Relaxed structures: K2TaNbO6

One point defect at a time was put into K2TaNbO6: O vacancy (next to 2 Ta); K vacancy. The perfect cell has 30 atoms. Its lattice was held, and the atoms relaxed.

K2TaNbO6 (P4/mmm), relaxed in LDA (VASP):
{"group": "P4/mmm", "cell": {"a": 3.96, "c": 7.919}, "sites": [["K", "2h", 0.5, 0.5, 0.2513], ["Nb", "1b", 0, 0, 0.5], ["O", "2e", 0, 0.5, 0.5], ["O", "2f", 0, 0.5, 0], ["O", "2g", 0, 0, 0.2504], ["Ta", "1a", 0, 0, 0]]}

A neutral O vacancy (next to 2 Ta) in K2TaNbO6 (P4/mmm), 30-atom cell, spin-polarized, relaxed in LDA (VASP):
{"group": "P2/m", "cell": {"a": 5.6, "b": 7.919, "c": 8.854, "beta": 108.43}, "sites": [["K", "2l", 0.5, 0.2627, 0.5], ["K", "4o", 0.1629, 0.262, 0.8308], ["Nb", "1f", 0, 0.5, 0.5], ["Nb", "2n", 0.3344, 0.5, 0.165], ["O", "1a", 0, 0, 0], ["O", "1b", 0, 0.5, 0], ["O", "1e", 0.5, 0.5, 0], ["O", "2k", 0, 0.2477, 0.5], ["O", "2m", 0.1963, 0, 0.3491], ["O", "2m", 0.321, 0, 0.6847], ["O", "2n", 0.1691, 0.5, 0.3319], ["O", "2n", 0.3334, 0.5, 0.6675], ["O", "4o", 0.338, 0.2443, 0.1587], ["Ta", "1c", 0, 0, 0.5], ["Ta", "2m", 0.3233, 0, 0.1802]]}

A neutral K vacancy in K2TaNbO6 (P4/mmm), 30-atom cell, relaxed in LDA (VASP):
{"group": "Cmm2", "cell": {"a": 5.6, "b": 16.799, "c": 7.919}, "sites": [["K", "2b", 0, 0.5, 0.2526], ["K", "4e", 0, 0.1659, 0.7498], ["K", "4e", 0, 0.1675, 0.252], ["Nb", "2a", 0, 0, 0.5077], ["Nb", "4e", 0, 0.3349, 0.5034], ["O", "2a", 0, 0, 0.2492], ["O", "2a", 0, 0, 0.749], ["O", "4c", 0.25, 0.25, 0.4989], ["O", "4c", 0.25, 0.25, 0.9987], ["O", "4e", 0, 0.3312, 0.7487], ["O", "4e", 0, 0.3327, 0.2493], ["O", "8f", 0.2472, 0.0842, 0.4953], ["O", "8f", 0.2473, 0.0842, 0.0021], ["Ta", "2a", 0, 0, 0.0016], ["Ta", "4e", 0, 0.3348, 0]]}
